Relaxed structures: CoNiSi2

Biaxial strain was applied to CoNiSi2 in the (100) plane. Positive strain is tensile. The atoms and the rest of the lattice relaxed, so that the only stress is the imposed one.

CoNiSi2 (P4/mmm), relaxed in SCAN (VASP):
{"group": "P4/mmm", "cell": {"a": 2.75, "c": 5.526}, "sites": [["Co", "1b", 0, 0, 0.5], ["Ni", "1a", 0, 0, 0], ["Si", "2h", 0.5, 0.5, 0.2549]]}

CoNiSi2 (P4/mmm), -1.2% biaxial strain in the (100) plane, relaxed in PBEsol (VASP):
{"group": "Pmmm", "cell": {"a": 2.74, "b": 2.829, "c": 5.478}, "sites": [["Co", "1c", 0, 0, 0.5], ["Ni", "1a", 0, 0, 0], ["Si", "2t", 0.5, 0.5, 0.2547]]}

CoNiSi2 (P4/mmm), -1.2% biaxial strain in the (100) plane, relaxed in LDA (GPAW):
{"group": "Pmmm", "cell": {"a": 2.722, "b": 2.813, "c": 5.44}, "sites": [["Co", "1c", 0, 0, 0.5], ["Ni", "1a", 0, 0, 0], ["Si", "2t", 0.5, 0.5, 0.2541]]}

CoNiSi2 (P4/mmm), -2.4% biaxial strain in the (100) plane, relaxed in PBEsol (VASP):
{"group": "Pmmm", "cell": {"a": 2.706, "b": 2.892, "c": 5.411}, "sites": [["Co", "1c", 0, 0, 0.5], ["Ni", "1a", 0, 0, 0], ["Si", "2t", 0.5, 0.5, 0.2543]]}

CoNiSi2 (P4/mmm), -2.4% biaxial strain in the (100) plane, relaxed in LDA (GPAW):
{"group": "Pmmm", "cell": {"a": 2.689, "b": 2.876, "c": 5.374}, "sites": [["Co", "1c", 0, 0, 0.5], ["Ni", "1a", 0, 0, 0], ["Si", "2t", 0.5, 0.5, 0.2538]]}

CoNiSi2 (P4/mmm), -3.6% biaxial strain in the (100) plane, relaxed in PBEsol (VASP):
{"group": "Pmmm", "cell": {"a": 2.673, "b": 2.966, "c": 5.345}, "sites": [["Co", "1c", 0, 0, 0.5], ["Ni", "1a", 0, 0, 0], ["Si", "2t", 0.5, 0.5, 0.254]]}

CoNiSi2 (P4/mmm), -3.6% biaxial strain in the (100) plane, relaxed in LDA (GPAW):
{"group": "Pmmm", "cell": {"a": 2.656, "b": 2.948, "c": 5.308}, "sites": [["Co", "1c", 0, 0, 0.5], ["Ni", "1a", 0, 0, 0], ["Si", "2t", 0.5, 0.5, 0.2536]]}

CoNiSi2 (P4/mmm), -3.6% biaxial strain in the (100) plane, relaxed in SCAN (VASP):
{"group": "Pmmm", "cell": {"a": 2.651, "b": 2.928, "c": 5.327}, "sites": [["Co", "1c", 0, 0, 0.5], ["Ni", "1a", 0, 0, 0], ["Si", "2t", 0.5, 0.5, 0.2536]]}

CoNiSi2 (P4/mmm), -3.6% biaxial strain in the (100) plane, relaxed in PBE (CP2K):
{"group": "Pmmm", "cell": {"a": 2.702, "b": 3.0, "c": 5.399}, "sites": [["Co", "1c", 0, 0, 0.5], ["Ni", "1a", 0, 0, 0], ["Si", "2t", 0.5, 0.5, 0.2536]]}

CoNiSi2 (P4/mmm), -3.6% biaxial strain in the (100) plane, other dimensions held, relaxed in PBEsol (VASP):
{"group": "Pmmm", "cell": {"a": 2.673, "b": 2.773, "c": 5.345}, "sites": [["Co", "1c", 0, 0, 0.5], ["Ni", "1a", 0, 0, 0], ["Si", "2t", 0.5, 0.5, 0.2539]]}

CoNiSi2 (P4/mmm), -3.6% biaxial strain in the (100) plane, other dimensions held, relaxed in LDA (GPAW):
{"group": "Pmmm", "cell": {"a": 2.656, "b": 2.755, "c": 5.308}, "sites": [["Co", "1c", 0, 0, 0.5], ["Ni", "1a", 0, 0, 0], ["Si", "2t", 0.5, 0.5, 0.2534]]}
